Relaxed structures: MoGeSi

One point defect at a time was put into MoGeSi: Ge-on-Si antisite; Ge vacancy; Si-on-Mo antisite. The perfect cell has 27 atoms. Its lattice was held, and the atoms relaxed.

A neutral Si-on-Mo antisite in MoGeSi (I4mm), 27-atom cell, relaxed in PBEsol (Quantum ESPRESSO):
{"group": "I4mm", "cell": {"a": 9.725, "c": 8.002}, "sites": [["Ge", "2a", 0, 0, 0.6661], ["Ge", "8c", 0.1699, 0.1699, 0.1657], ["Ge", "8d", 0, 0.3331, 0.666], ["Mo", "8c", 0.1664, 0.1664, 0.4964], ["Mo", "8d", 0, 0.3352, 0.9968], ["Si", "2a", 0, 0, 0.3428], ["Si", "2a", 0, 0, 0.997], ["Si", "8c", 0.1708, 0.1708, 0.8367], ["Si", "8d", 0, 0.3328, 0.337]]}
